Relaxed structures from a DFT study of H on O's site in BeO (P63mc)

They can include metastable forms and reference structures, such as a clean host or a free molecule. Learned potentials proposed many of the starting structures, and made any amorphous part.

A periodic cell (Be52HO51, charge +1), relaxed in DD-RSH-CAM:
104
Lattice="6.7271 6.991 0 -2.6908 9.3213 0 4.0363 2.3303 8.741" pbc="T T T"
O 1.338 3.88 1.647
O 4.03 3.878 1.647
O 0.002 6.214 1.647
O 2.694 6.216 1.646
O 5.378 6.223 1.647
O 1.343 8.546 1.647
O 4.044 8.538 1.648
O -1.344 8.554 1.648
O -0.005 10.869 1.648
O 2.7 10.874 1.649
O 5.393 10.874 1.649
O 4.034 13.216 1.647
H 6.727 8.545 1.677
Be 2.692 3.105 2.187
Be 4.022 5.418 2.181
Be 1.353 5.456 2.18
Be 5.244 7.688 2.236
Be 0.012 7.754 2.183
Be 2.671 7.766 2.18
Be -1.206 10.018 2.237
Be 1.37 10.096 2.181
Be 4.039 10.1 2.185
Be 6.728 10.258 2.236
Be 2.692 12.43 2.179
Be 5.373 12.452 2.18
Be 4.034 14.76 2.187
O 2.692 3.107 3.834
O 1.346 5.438 3.825
O 4.037 5.438 3.83
O 0 7.767 3.829
O 2.693 7.771 3.826
O 5.375 7.766 3.818
O 8.077 7.765 3.819
O 1.347 10.098 3.827
O 4.038 10.099 3.828
O 6.728 10.104 3.819
O 2.692 12.428 3.832
O 5.383 12.426 3.826
O 4.038 14.759 3.831
Be 1.356 3.893 4.37
Be 4.041 3.884 4.357
Be 2.688 6.219 4.362
Be 5.386 6.203 4.37
Be 1.345 8.544 4.368
Be 6.726 8.545 4.356
Be 4.024 8.556 4.378
Be 0.013 10.878 4.37
Be 2.692 10.875 4.363
Be 5.369 10.882 4.378
Be 4.039 13.204 4.361
Be 6.726 13.204 4.369
Be 5.382 15.521 4.377
O 4.037 3.885 6.021
O 2.691 6.217 6.01
O 5.383 6.215 6.01
O 1.345 8.547 6.015
O 4.037 8.544 6.017
O 6.729 8.546 6
O 9.418 8.544 6.01
O 2.691 10.875 6.012
O 5.381 10.876 6.017
O 8.074 10.876 6.01
O 4.038 13.207 6.011
O 6.728 13.206 6.017
O 5.381 15.534 6.016
Be 2.677 3.098 6.517
Be 4.035 5.456 6.516
Be 2.688 7.771 6.549
Be 5.385 7.771 6.545
Be 8.072 7.765 6.546
Be 1.347 10.095 6.549
Be 4.036 10.097 6.55
Be 6.725 10.099 6.545
Be 2.708 12.42 6.516
Be 5.385 12.431 6.549
Be 8.071 12.432 6.546
Be 4.039 14.759 6.55
Be 6.729 14.759 6.553
O 4.036 5.433 8.194
O 6.726 5.436 8.204
O 2.693 7.764 8.202
O 5.383 7.765 8.198
O 8.075 7.771 8.2
O 4.034 10.1 8.202
O 6.731 10.099 8.198
O 9.423 10.102 8.194
O 2.686 12.431 8.194
O 5.38 12.43 8.203
O 8.075 12.427 8.201
O 6.727 14.758 8.204
O 8.074 17.09 8.205
Be 4.037 3.885 8.473
Be 5.389 6.217 8.726
Be 4.037 8.544 8.731
Be 6.727 8.546 8.729
Be 9.42 8.538 8.726
Be 2.69 10.868 8.727
Be 5.382 10.876 8.73
Be 8.066 10.88 8.727
Be 4.042 13.209 8.727
Be 6.728 13.207 8.734
Be 9.41 13.209 8.728
Be 5.385 15.537 8.731
Be 8.072 15.533 8.732

A periodic cell (Be52HO51, net moment 1 μB), relaxed in DD-RSH-CAM:
104
Lattice="6.7271 6.991 0 -2.6908 9.3213 0 4.0363 2.3303 8.741" pbc="T T T"
Be 1.335 3.862 0.013
Be 5.392 6.235 0.011
Be 2.7 10.878 0
Be 5.383 10.868 0.004
H 0.336 1.355 1.28
O 4.026 3.894 1.647
O -1.327 8.526 1.63
O 1.335 8.543 1.645
O 3.986 8.546 1.648
O 0.031 10.87 1.63
O 4.019 13.235 1.646
O 1.302 3.844 1.669
O -0.001 6.209 1.651
O 2.681 6.207 1.652
O 5.385 6.276 1.666
O 2.696 10.883 1.651
O 5.356 10.921 1.651
Be -1.254 10.049 2.129
Be 2.672 3.102 2.181
Be 1.335 5.422 2.186
Be 4.033 5.449 2.184
Be 0.005 7.755 2.178
Be 2.662 7.762 2.182
Be 1.365 10.097 2.175
Be 4.044 10.098 2.188
Be 2.684 12.438 2.178
Be 5.363 12.461 2.18
Be 4.026 14.791 2.179
Be 5.287 7.843 2.286
Be 6.618 10.145 2.288
O 2.682 3.11 3.832
O 1.342 5.445 3.834
O 4.026 5.438 3.834
O -0.006 7.772 3.829
O 2.675 7.77 3.836
O 8.057 7.777 3.786
O 1.337 10.097 3.824
O 4.029 10.101 3.842
O 2.686 12.433 3.829
O 5.376 12.442 3.831
O 4.028 14.773 3.83
O 5.328 7.75 3.898
O 6.718 10.153 3.9
Be 6.698 8.561 4.326
Be 1.347 3.903 4.387
Be 4.03 3.885 4.356
Be 2.683 6.219 4.371
Be 5.366 6.207 4.384
Be 1.335 8.546 4.368
Be 4.008 8.551 4.399
Be -0.01 10.88 4.351
Be 2.684 10.874 4.354
Be 5.362 10.896 4.396
Be 4.037 13.219 4.351
Be 6.723 13.211 4.37
Be 5.372 15.543 4.355
O 4.041 3.88 6.007
O 2.692 6.217 6.023
O 5.382 6.205 6.029
O 1.339 8.547 6.019
O 4.028 8.546 6.037
O 6.726 8.544 6.012
O 9.412 8.545 6.004
O 2.688 10.863 5.994
O 5.373 10.882 6.034
O 8.079 10.88 6.032
O 4.051 13.216 5.992
O 6.729 13.209 6.02
O 5.379 15.546 6.01
Be 2.692 3.104 6.537
Be 4.038 5.437 6.542
Be 1.341 10.1 6.544
Be 6.727 10.094 6.549
Be 2.721 12.414 6.492
Be 2.686 7.77 6.559
Be 5.384 7.764 6.554
Be 8.068 7.775 6.551
Be 4.032 10.097 6.556
Be 5.386 12.434 6.552
Be 8.075 12.432 6.558
Be 4.039 14.761 6.551
Be 6.723 14.764 6.551
O 2.758 12.392 8.102
O 4.042 5.416 8.198
O 6.731 5.435 8.205
O 2.69 7.763 8.206
O 5.382 7.752 8.212
O 8.08 7.775 8.21
O 4.046 10.083 8.201
O 6.734 10.092 8.201
O 9.44 10.102 8.194
O 5.402 12.427 8.2
O 8.079 12.428 8.206
O 6.729 14.762 8.204
O 8.075 17.095 8.199
Be 4.119 3.835 8.573
Be 4.039 8.534 8.738
Be 6.726 8.539 8.739
Be 2.706 10.865 8.711
Be 5.389 10.87 8.731
Be 8.079 10.875 8.739
Be 4.057 13.199 8.711
Be 5.383 15.542 8.738
Be 8.071 15.542 8.737

A periodic cell (Be52HO51, charge -1), relaxed in DD-RSH-CAM:
104
Lattice="6.7271 6.991 0 -2.6908 9.3213 0 4.0363 2.3303 8.741" pbc="T T T"
Be 0.043 1.529 0.018
Be 1.346 3.863 0.009
Be 5.395 6.224 0.01
Be 2.715 10.866 0.005
O 1.354 3.875 1.639
O 4.047 3.876 1.637
O 0.017 6.226 1.628
O 2.688 6.192 1.631
O 5.386 6.214 1.64
O -1.327 8.532 1.627
O 1.34 8.535 1.627
O 3.947 8.491 1.553
O 0.03 10.864 1.63
O 2.715 10.867 1.638
O 5.387 10.982 1.555
O 4.04 13.224 1.63
Be 2.681 7.746 2.146
Be -1.359 10.109 2.11
Be 5.392 12.452 2.145
Be 2.683 3.098 2.159
Be 1.347 5.41 2.164
Be 4.054 5.441 2.162
Be 0.009 7.768 2.163
Be 5.413 7.932 2.195
Be 4.193 10.01 2.185
Be 6.603 9.987 2.196
Be 1.38 10.094 2.158
Be 2.71 12.409 2.157
Be 4.031 14.781 2.159
H 5.518 9.243 2.589
O 2.713 3.098 3.82
O 1.362 5.438 3.823
O 4.047 5.421 3.822
O 0.012 7.763 3.819
O 2.704 7.762 3.817
O 8.082 7.762 3.808
O 1.357 10.091 3.816
O 2.708 12.421 3.818
O 5.397 12.421 3.814
O 4.053 14.746 3.821
O 5.389 7.708 3.898
O 4.037 10.099 3.859
O 6.784 10.119 3.9
Be 4.051 3.872 4.346
Be 2.708 6.209 4.346
Be 1.359 8.542 4.345
Be 0.007 10.867 4.34
Be 2.703 10.867 4.349
Be 4.055 13.197 4.344
Be 6.74 13.197 4.347
Be 5.39 15.534 4.343
Be 1.374 3.884 4.364
Be 5.395 6.19 4.366
Be 4.059 8.532 4.366
Be 6.736 8.536 4.357
Be 5.407 10.865 4.367
O 4.054 3.874 6.001
O 2.707 6.212 6
O 5.396 6.189 6.022
O 1.355 8.54 5.998
O 4.048 8.537 6.016
O 6.744 8.531 6.018
O 9.429 8.538 6.001
O 2.699 10.868 6.006
O 5.392 10.875 6.016
O 8.099 10.876 6.019
O 4.056 13.197 6
O 6.742 13.201 6
O 5.395 15.529 6.005
Be 2.711 3.102 6.544
Be 4.05 5.423 6.546
Be 2.703 7.768 6.535
Be 5.396 7.75 6.541
Be 8.087 7.762 6.544
Be 1.354 10.095 6.538
Be 4.046 10.093 6.538
Be 6.741 10.088 6.532
Be 2.709 12.42 6.53
Be 5.399 12.424 6.544
Be 8.09 12.425 6.542
Be 4.05 14.748 6.546
Be 6.74 14.752 6.539
O 4.049 5.424 8.185
O 6.744 5.427 8.192
O 2.7 7.783 8.166
O 5.389 7.753 8.191
O 8.086 7.76 8.192
O 4.047 10.093 8.185
O 6.722 10.078 8.167
O 9.438 10.089 8.184
O 2.722 12.414 8.166
O 5.401 12.423 8.19
O 8.083 12.426 8.176
O 6.741 14.755 8.189
O 8.083 17.089 8.185
Be 4.048 8.54 8.719
Be 6.734 8.529 8.723
Be 2.701 10.873 8.723
Be 5.392 10.868 8.718
Be 8.069 10.856 8.701
Be 4.052 13.199 8.73
Be 9.431 13.219 8.705
Be 5.394 15.53 8.735
Be 8.081 15.54 8.724

A periodic cell (Be52HO51, charge -2, net moment 1 μB), relaxed in DD-RSH-CAM:
104
Lattice="6.7271 6.991 0 -2.6908 9.3213 0 4.0363 2.3303 8.741" pbc="T T T"
Be 1.329 3.867 0.009
Be 0.002 6.208 0.009
Be 5.382 6.205 0.012
Be 1.352 8.542 0.004
Be 4.056 8.53 0.004
Be 0.002 10.865 0.016
Be 2.696 10.858 0.008
Be 1.335 13.197 0.005
Be 4.034 13.196 0.004
H 0.741 2.044 0.978
O -1.375 8.523 1.599
O 1.343 8.54 1.65
O 4.051 8.525 1.648
O 5.427 10.841 1.637
O 0.113 10.905 1.6
O 4.039 13.177 1.648
O 4.038 3.868 1.652
O 1.375 3.957 1.662
O 5.333 6.141 1.654
O -0.011 6.226 1.657
O 2.686 6.224 1.656
O 2.736 10.852 1.652
Be 0.733 1.036 1.84
Be 2.675 3.058 2.169
Be 4.018 5.406 2.18
Be 1.346 5.463 2.186
Be 5.401 7.71 2.215
Be -0.046 7.819 2.175
Be 2.694 7.77 2.177
Be 1.325 10.103 2.172
Be 4.08 10.067 2.182
Be 6.801 10.081 2.238
Be 2.691 12.41 2.174
Be 5.394 12.414 2.179
Be 4.039 14.781 2.166
Be 6.745 8.508 3.709
O 2.677 3.092 3.839
O 4.013 5.414 3.84
O 1.341 5.451 3.843
O -0.012 7.765 3.837
O 2.671 7.768 3.836
O 1.349 10.087 3.832
O 4.047 10.085 3.837
O 2.688 12.414 3.829
O 5.373 12.429 3.831
O 4.023 14.753 3.829
O 5.289 7.71 3.872
O 6.721 10.176 3.876
O 8.086 7.736 4.009
Be 4.015 3.863 4.349
Be 2.687 10.849 4.347
Be 4.036 13.213 4.347
Be 1.338 3.877 4.382
Be 2.679 6.215 4.359
Be 5.372 6.205 4.378
Be 1.326 8.544 4.36
Be 4.032 8.527 4.385
Be -0.045 10.845 4.371
Be 5.386 10.87 4.386
Be 6.721 13.212 4.361
Be 5.364 15.563 4.385
O 4.038 3.872 5.994
O 2.68 6.217 6.003
O 5.383 6.198 6.017
O 1.334 8.531 6.023
O 4.02 8.536 6.033
O 9.434 8.542 6.042
O 2.693 10.844 5.987
O 5.368 10.875 6.032
O 8.078 10.876 6.026
O 4.047 13.195 5.989
O 6.731 13.194 6.019
O 5.378 15.499 6.056
O 6.711 8.546 6.203
Be 2.684 3.089 6.538
Be 4.035 5.443 6.514
Be 8.037 7.776 6.533
Be 1.334 10.09 6.549
Be 2.713 12.398 6.489
Be 2.686 7.763 6.558
Be 5.409 7.775 6.562
Be 4.038 10.082 6.554
Be 6.724 10.059 6.561
Be 5.385 12.419 6.554
Be 8.074 12.415 6.554
Be 4.033 14.75 6.555
Be 6.714 14.749 6.564
O 4.013 5.457 8.115
O 2.749 12.363 8.073
O 6.714 5.429 8.194
O 5.36 7.75 8.235
O 8.081 7.748 8.228
O 2.685 7.76 8.211
O 4.049 10.079 8.197
O 6.734 10.112 8.235
O 9.416 10.085 8.167
O 5.4 12.419 8.19
O 8.079 12.422 8.205
O 6.728 14.741 8.217
O 8.071 17.069 8.194
Be 4.11 3.845 8.592
Be 6.727 8.536 8.722
Be 2.691 10.862 8.733
Be 9.433 13.184 8.726

A periodic cell (Be52HO51, charge -3), relaxed in DD-RSH-CAM:
104
Lattice="6.7271 6.991 0 -2.6908 9.3213 0 4.0363 2.3303 8.741" pbc="T T T"
Be 1.344 8.54 0.002
Be -1.346 8.57 0.002
Be -0.02 10.864 0.007
Be 2.693 10.876 0.015
Be 1.349 13.21 0.015
Be 4.04 13.225 0.003
O 3.815 8.615 1.541
O 5.186 11.051 1.526
O 1.337 3.795 1.616
O -0.003 6.198 1.643
O 2.676 6.193 1.641
O 5.436 6.282 1.619
O -1.315 8.52 1.65
O 2.637 10.915 1.64
O 4.005 13.277 1.647
O 4.037 3.911 1.656
O 1.293 8.533 1.652
O 0.033 10.858 1.651
Be 5.979 7.937 1.867
Be 6.921 9.465 1.851
Be 2.681 7.78 2.15
Be 4.115 10.057 2.132
Be 2.681 3.085 2.182
Be 1.319 5.361 2.166
Be 4.068 5.505 2.168
Be -0.002 7.743 2.184
Be 1.363 10.094 2.174
Be 2.69 12.438 2.168
Be 5.347 12.428 2.156
Be 4.04 14.81 2.186
Be -1.311 10.075 2.272
H 5.708 9.171 2.381
Be 6.725 8.554 3.75
O 2.718 3.089 3.836
O 1.361 5.418 3.82
O 4.055 5.434 3.823
O 0.025 7.729 3.843
O 2.697 7.758 3.825
O 1.392 10.085 3.835
O 4.065 10.088 3.831
O 2.712 12.426 3.827
O 5.388 12.428 3.83
O 4.061 14.755 3.846
O 5.529 17 3.923
O 5.385 7.722 4.035
O 6.769 10.121 4.059
Be 4.049 3.882 4.345
Be 2.702 6.215 4.335
Be 2.735 10.854 4.341
Be 1.341 3.852 4.394
Be 5.412 6.239 4.395
Be 1.369 8.53 4.354
Be 4.099 8.524 4.357
Be 5.432 10.834 4.366
Be 0.035 10.85 4.395
Be 4.059 13.203 4.356
Be 6.738 13.174 4.351
Be 5.413 15.517 4.407
O 4.049 3.881 5.988
O 2.693 6.228 5.982
O 5.401 6.178 6.046
O 1.343 8.544 6.011
O 9.447 8.54 6.029
O 4.029 8.557 6.044
O 2.7 10.87 6.002
O 5.363 10.886 6.05
O 8.106 10.896 6.037
O 4.05 13.2 6.01
O 6.731 13.197 6.009
O 5.395 15.506 6.054
O 6.754 8.522 6.226
Be 2.687 3.106 6.532
Be 4.04 5.449 6.519
Be 2.703 7.781 6.54
Be 5.421 7.775 6.53
Be 1.357 10.103 6.549
Be 6.731 10.056 6.525
Be 2.701 12.424 6.531
Be 8.082 12.426 6.544
Be 8.061 7.775 6.569
Be 4.044 10.096 6.558
Be 5.385 12.414 6.558
Be 4.042 14.747 6.568
Be 6.734 14.749 6.561
O 4.012 5.484 8.108
O 9.371 10.081 8.12
O 2.708 12.42 8.144
O 6.733 5.427 8.21
O 5.359 7.749 8.235
O 2.678 7.807 8.164
O 8.099 7.751 8.244
O 4.029 10.1 8.209
O 6.692 10.102 8.198
O 5.378 12.432 8.206
O 8.049 12.449 8.155
O 6.734 14.765 8.208
O 8.083 17.101 8.191
Be 3.97 3.921 8.687
Be 5.35 6.193 8.727
Be 4.028 8.536 8.733
Be 6.718 8.543 8.709
Be 9.426 8.575 8.734
Be 8.031 10.89 8.739
Be 9.381 13.228 8.736

A periodic cell (Be52HO51, charge -4, net moment 1 μB), relaxed in DD-RSH-CAM:
104
Lattice="6.7271 6.991 0 -2.6908 9.3213 0 4.0363 2.3303 8.741" pbc="T T T"
Be 1.343 3.86 0.027
Be 0.033 6.236 0.01
Be 5.367 6.249 0.042
Be 4.047 8.546 0.005
Be 0.021 10.86 0.029
Be 2.71 10.865 0.021
Be 5.408 10.877 0.001
Be 1.345 13.205 0.027
Be 4.054 13.254 0.04
Be -1.764 8.993 0.39
H 0.823 2.203 1.034
O 0.251 10.944 1.575
O 5.402 10.906 1.645
O 4.052 3.875 1.676
O 1.417 3.977 1.679
O 5.292 6.119 1.696
O 0.038 6.167 1.674
O 2.692 6.229 1.667
O -1.318 8.248 1.661
Be 7.111 8.221 1.712
O 1.348 8.526 1.664
O 3.98 8.532 1.655
O 2.768 10.846 1.666
O 4.017 13.158 1.678
Be 2.686 3.036 2.17
Be 4.006 5.397 2.202
Be 1.371 5.451 2.194
Be -0.005 7.741 2.176
Be 5.353 7.73 2.156
Be 2.675 7.769 2.186
Be 1.357 10.09 2.175
Be 4.1 10.07 2.185
Be 6.777 10.071 2.198
Be 2.695 12.397 2.185
Be 5.398 12.431 2.181
Be 4.043 14.761 2.211
Be 6.799 8.478 3.652
O 4.063 10.083 3.847
O 2.696 12.406 3.847
O 5.389 12.437 3.843
O 2.691 3.085 3.852
O 4.012 5.408 3.863
O 1.36 5.45 3.858
O 0.017 7.748 3.875
O 5.298 7.705 3.874
O 2.678 7.766 3.855
O 1.366 10.079 3.851
O 6.735 10.182 3.866
O 4.024 14.745 3.868
O 8.094 7.733 4.143
Be 1.342 3.871 4.372
Be 4.024 3.857 4.369
Be 2.689 6.217 4.378
Be 5.382 6.214 4.385
Be 1.337 8.545 4.385
Be 4.056 8.522 4.393
Be -0.032 10.838 4.394
Be 2.702 10.84 4.372
Be 5.41 10.863 4.388
Be 4.048 13.207 4.364
Be 6.739 13.208 4.379
Be 5.383 15.555 4.399
O 4.049 3.876 5.998
O 2.686 6.223 6.015
O 5.399 6.197 6.027
O 4.034 8.523 6.032
O 2.713 10.841 6.002
O 5.396 10.881 6.02
O 8.074 10.889 6.008
O 4.07 13.198 5.987
O 6.745 13.201 6.033
O 1.348 8.547 6.053
O 9.463 8.547 6.055
O 5.395 15.486 6.087
O 6.716 8.552 6.243
Be 2.678 3.095 6.52
Be 4.049 5.442 6.536
Be 8.05 7.779 6.527
Be 2.744 12.39 6.519
Be 2.7 7.779 6.58
Be 5.418 7.775 6.587
Be 1.362 10.124 6.616
Be 4.07 10.077 6.61
Be 6.732 10.063 6.582
Be 5.398 12.412 6.567
Be 8.082 12.422 6.561
Be 4.049 14.745 6.575
Be 6.731 14.756 6.593
O 4.011 5.495 8.116
O 9.326 10.097 8.092
O 2.824 12.406 8.052
O 6.736 5.441 8.202
O 5.385 7.721 8.244
O 8.081 7.749 8.246
O 2.688 7.79 8.22
O 4.209 9.998 8.157
O 6.759 10.118 8.244
O 5.442 12.416 8.186
O 8.089 12.441 8.205
O 6.742 14.754 8.236
O 8.022 17.12 8.239
Be 3.976 3.838 8.692
Be 6.733 8.534 8.717
Be 5.38 10.847 8.736

A periodic cell (Be52HO51, charge -5), relaxed in DD-RSH-CAM:
104
Lattice="6.7271 6.991 0 -2.6908 9.3213 0 4.0363 2.3303 8.741" pbc="T T T"
Be 5.379 6.247 0.05
Be 4.061 8.55 0.043
Be 2.765 10.881 0.018
Be 1.355 13.203 0.02
Be 4.092 13.256 0.002
Be -1.781 8.961 0.183
Be 5.534 10.297 0.21
Be 6.357 8.352 0.324
H 0.856 1.971 1.009
O 1.426 3.956 1.609
O 0.198 10.928 1.58
O 4.051 3.878 1.673
O 5.283 6.123 1.72
O -0.003 6.228 1.671
O 2.67 6.229 1.681
O -1.372 8.508 1.716
O 1.32 8.55 1.672
O 3.915 8.528 1.718
O 2.744 10.876 1.672
O 5.347 10.909 1.721
O 4.036 13.214 1.672
Be 7.442 7.821 1.795
Be 6.599 9.604 1.821
Be 2.645 3.057 2.146
Be 1.326 5.413 2.164
Be 3.984 5.403 2.212
Be -0.037 7.797 2.174
Be 2.634 7.763 2.213
Be 5.349 7.763 2.157
Be 1.349 10.114 2.17
Be 4.061 10.091 2.221
Be 2.699 12.427 2.179
Be 5.403 12.413 2.173
Be 4.013 14.763 2.209
Be 6.801 8.569 3.678
O 2.684 3.094 3.845
O 1.337 5.443 3.842
O 1.361 10.094 3.841
O 2.696 12.424 3.84
O 4.004 5.415 3.867
O 5.301 7.726 3.851
O 0 7.764 3.865
O 2.657 7.766 3.867
O 4.039 10.093 3.869
O 5.386 12.445 3.853
O 4.028 14.756 3.853
O 6.719 10.127 4.017
O 8.099 7.737 4.06
Be 1.31 3.859 4.373
Be 4.018 3.867 4.383
Be 2.666 6.216 4.382
Be 5.385 6.235 4.374
Be 4.051 8.534 4.399
Be 1.33 8.555 4.386
Be -0.035 10.854 4.38
Be 2.697 10.856 4.38
Be 5.418 10.855 4.402
Be 4.055 13.215 4.366
Be 6.733 13.207 4.372
Be 5.38 15.57 4.406
O 4.058 3.888 6.013
O 2.68 6.243 5.995
O 5.431 6.233 5.985
O 4.055 8.548 6.022
O 1.339 8.565 6.026
O 9.453 8.554 6.03
O 2.701 10.852 5.994
O 8.098 10.91 6.024
O 4.086 13.229 5.976
O 6.756 13.217 6.03
O 5.385 10.91 6.05
O 5.407 15.513 6.071
O 6.745 8.564 6.243
Be 2.691 3.109 6.529
Be 4.068 5.501 6.533
Be 2.762 12.414 6.538
Be 2.715 7.802 6.617
Be 5.433 7.803 6.591
Be 8.061 7.795 6.565
Be 1.356 10.126 6.581
Be 4.069 10.105 6.626
Be 6.746 10.084 6.575
Be 5.41 12.433 6.578
Be 8.112 12.436 6.576
Be 4.055 14.767 6.564
Be 6.746 14.769 6.584
O 4.095 5.707 8.024
O 2.992 12.33 8.024
O 9.267 10.023 8.086
O 6.769 5.448 8.18
O 5.418 7.791 8.237
O 2.689 7.967 8.167
O 4.209 10.042 8.176
O 5.499 12.448 8.197
O 8.104 12.415 8.208
O 6.764 14.768 8.226
O 8.025 17.138 8.21
O 8.084 7.742 8.258
O 6.755 10.131 8.258
Be 5.383 6.243 8.732
Be 4.037 8.585 8.716
Be 6.732 8.56 8.728
Be 5.393 10.871 8.733
Be 4.093 13.19 8.735

A periodic cell (Be52HO51, charge -4, net moment 1 μB), relaxed in HSE06:
104
Lattice="6.7271 6.991 0 -2.6908 9.3213 0 4.0363 2.3303 8.741" pbc="T T T"
Be 1.338 3.858 0.028
Be 0.027 6.24 0.016
Be 5.373 6.256 0.046
Be 1.337 8.523 0
Be 4.05 8.546 0.007
Be 0.008 10.858 0.032
Be 2.705 10.867 0.022
Be 5.407 10.873 0.005
Be 1.343 13.207 0.025
Be 4.055 13.257 0.039
Be -1.769 8.993 0.386
H 0.821 2.198 1.041
O 0.226 10.927 1.586
O 5.404 10.897 1.645
O 4.047 3.87 1.674
O 1.413 3.97 1.681
O 5.299 6.119 1.695
O 0.04 6.171 1.678
O 2.692 6.226 1.669
Be 7.145 8.204 1.72
O -1.31 8.269 1.672
O 1.354 8.527 1.665
O 3.991 8.531 1.653
O 2.762 10.845 1.664
O 4.021 13.161 1.676
Be 5.381 7.741 2.148
Be 2.677 3.032 2.173
Be 1.369 5.448 2.198
Be 4.007 5.397 2.203
Be 0.003 7.746 2.185
Be 2.685 7.768 2.189
Be 6.776 10.041 2.189
Be 1.355 10.086 2.181
Be 4.101 10.067 2.185
Be 2.695 12.397 2.184
Be 5.401 12.428 2.184
Be 4.046 14.769 2.212
Be 6.799 8.48 3.638
O 2.691 3.084 3.85
O 1.367 10.077 3.85
O 4.062 10.082 3.846
O 2.696 12.405 3.845
O 5.39 12.433 3.845
O 1.362 5.447 3.86
O 4.015 5.409 3.862
O 0.021 7.747 3.877
O 5.304 7.709 3.868
O 2.682 7.765 3.857
O 6.733 10.173 3.866
O 4.025 14.744 3.867
O 8.1 7.729 4.116
Be 1.34 3.867 4.371
Be 4.025 3.857 4.364
Be 2.691 6.216 4.38
Be 5.384 6.216 4.383
Be 1.34 8.543 4.391
Be 4.06 8.524 4.392
Be -0.027 10.837 4.387
Be 2.703 10.84 4.37
Be 5.408 10.859 4.387
Be 4.048 13.205 4.361
Be 6.739 13.204 4.382
Be 5.384 15.55 4.393
O 4.047 3.877 5.993
O 2.687 6.225 6.018
O 5.396 6.197 6.026
O 4.031 8.528 6.032
O 2.712 10.844 6
O 5.389 10.884 6.022
O 8.075 10.89 6.008
O 4.067 13.2 5.987
O 6.744 13.2 6.035
O 1.349 8.549 6.057
O 9.463 8.547 6.052
O 5.394 15.488 6.084
O 6.714 8.553 6.22
Be 2.681 3.098 6.518
Be 4.047 5.439 6.535
Be 8.053 7.781 6.519
Be 2.736 12.396 6.517
Be 2.7 7.779 6.583
Be 5.413 7.774 6.579
Be 1.365 10.125 6.617
Be 4.063 10.083 6.611
Be 6.73 10.068 6.573
Be 5.393 12.416 6.569
Be 8.083 12.421 6.563
Be 4.045 14.746 6.576
Be 6.732 14.756 6.594
O 4.012 5.486 8.119
O 9.335 10.1 8.094
O 2.806 12.421 8.054
O 6.733 5.44 8.204
O 5.382 7.727 8.239
O 2.689 7.787 8.224
O 8.081 7.752 8.239
O 4.185 10.014 8.165
O 6.753 10.119 8.239
O 5.431 12.421 8.19
O 8.086 12.441 8.207
O 6.742 14.758 8.238
O 8.034 17.123 8.241
Be 3.985 3.834 8.709
Be 6.733 8.537 8.72

A periodic cell (Be52HO51, atomic moments summing to 0.5 μB), relaxed in r2SCAN:
104
Lattice="6.7271 6.991 0 -2.6908 9.3213 0 4.0363 2.3303 8.741" pbc="T T T"
Be -1.363 8.563 0.017
Be 5.394 10.855 0.014
Be 4.041 13.2 0
H 6.409 8.362 1.303
O 1.373 3.923 1.641
O 4.043 3.879 1.648
O -0.003 6.233 1.648
O 2.692 6.221 1.644
O 5.368 6.193 1.629
O 1.34 8.55 1.647
O 4.014 8.538 1.63
O 0.047 10.881 1.644
O 2.72 10.875 1.645
O -1.364 8.614 1.669
O 5.439 10.827 1.666
O 4.055 13.204 1.65
Be 5.311 7.724 2.121
Be 2.69 3.104 2.186
Be 4.029 5.424 2.175
Be 1.349 5.463 2.181
Be -0.012 7.794 2.187
Be 2.677 7.768 2.177
Be 1.376 10.099 2.181
Be 4.065 10.091 2.179
Be 2.703 12.429 2.179
Be 5.4 12.415 2.184
Be 4.043 14.774 2.181
Be 6.848 10.1 2.272
Be -1.284 10.199 2.275
O 2.699 3.112 3.839
O 1.356 5.449 3.831
O 4.042 5.443 3.827
O 0.007 7.767 3.836
O 2.701 7.773 3.828
O 5.405 7.779 3.779
O 1.362 10.097 3.831
O 4.05 10.101 3.83
O 2.699 12.428 3.832
O 5.386 12.435 3.834
O 4.043 14.763 3.832
O 8.117 7.751 3.891
O 6.735 10.146 3.888
Be 6.755 8.562 4.328
Be 1.36 3.905 4.382
Be 4.045 3.888 4.359
Be 2.698 6.223 4.362
Be 5.392 6.222 4.354
Be 1.353 8.545 4.368
Be 4.05 8.551 4.354
Be 0.027 10.877 4.381
Be 2.701 10.872 4.365
Be 5.381 10.89 4.382
Be 4.04 13.21 4.364
Be 6.735 13.208 4.367
Be 5.394 15.527 4.382
O 4.035 3.885 6.011
O 2.696 6.217 6.012
O 5.384 6.215 6.012
O 1.352 8.543 6.021
O 4.042 8.544 6.01
O 6.725 8.544 6.011
O 9.424 8.531 6.008
O 2.691 10.877 6.021
O 5.372 10.879 6.026
O 8.067 10.887 6.01
O 4.036 13.204 6.019
O 6.728 13.207 6.019
O 5.382 15.524 6.025
Be 2.669 3.093 6.504
Be 4.037 5.441 6.541
Be 5.385 7.769 6.548
Be 8.068 7.761 6.542
Be 6.721 10.097 6.542
Be 2.691 12.428 6.544
Be 2.696 7.765 6.556
Be 1.349 10.096 6.554
Be 4.032 10.098 6.559
Be 5.383 12.429 6.559
Be 8.076 12.434 6.552
Be 4.037 14.755 6.557
Be 6.731 14.758 6.556
O 9.356 10.061 8.116
O 4.031 5.412 8.204
O 6.722 5.433 8.208
O 2.694 7.756 8.212
O 5.375 7.764 8.201
O 8.057 7.755 8.195
O 4.02 10.105 8.215
O 6.709 10.093 8.195
O 2.668 12.433 8.206
O 5.38 12.431 8.207
O 8.077 12.423 8.202
O 6.73 14.756 8.205
O 8.07 17.087 8.206
Be 3.956 3.835 8.602
Be 5.377 6.207 8.737
Be 4.031 8.547 8.738
Be 6.719 8.541 8.732
Be 9.401 8.528 8.712
Be 5.373 10.876 8.735
Be 8.053 10.866 8.713
Be 4.029 13.205 8.74
Be 6.735 13.205 8.737
Be 5.38 15.53 8.737
